Crystal record: Na6BiP (P-3m1)

This crystal was modelled from Na3As (P63/mmc) by replacing As by Bi, then making a 2 + 2 superlattice of Bi and P (0001) planes.

How was it computed?
PBEsol: plane-wave DFT (VASP), gave the structure
HSE06+D3(BJ): hybrid DFT (VASP), at the PBEsol geometry
PET-OMat-S: machine-learned potential, relaxed for itself

Computing times, on virtual CPUs of a shared server
Method | k-points | One run
PBEsol (VASP) | 6×6×2 | 4.3 min on 1 CPU
HSE06+D3(BJ) (VASP) | 3×3×1 | 8.9 min on 2 CPUs
PET-OMat-S | n/a | under 1 s on 1 CPU
One run is the wall time to compute the 16-atom cell from scratch, at fixed geometry with those k-points, plus any analysis of its bands, orbitals and charges, which differs between methods.

Spin-orbit coupling is left out of the properties listed below, though the crystal holds Bi. The formation energy's elemental references include orthorhombic P.

Where are the atoms?
The crystal is trigonal, P-3m1 (No. 164), with a = 5.187 Å, c = 18.393 Å. Its sites are Na 2d (1/3, 2/3, 0.4656), 2d (2/3, 1/3, 0.0449), 2d (2/3, 1/3, 0.2234), 2d (1/3, 2/3, 0.3036), 2c (0, 0, 0.1315), 2c (0, 0, 0.3799); P 2d (2/3, 1/3, 0.3803); Bi 2d (1/3, 2/3, 0.1310).

What does the calculation predict?
Property | PBEsol | HSE06+D3(BJ) | PET-OMat-S
Band gap (eV) | 0.00 | 0.32 | n/a
Formation energy (eV/atom) | −0.334 | n/a | −0.336
Volume per atom (Å³) | 26.78 | n/a | 27.87
Bulk modulus (GPa) | n/a | n/a | 19

It has no band gap in PBEsol.

What is known of its stability?
At 0 K, PET-OMat-S finds a vibration that is very soft or unstable.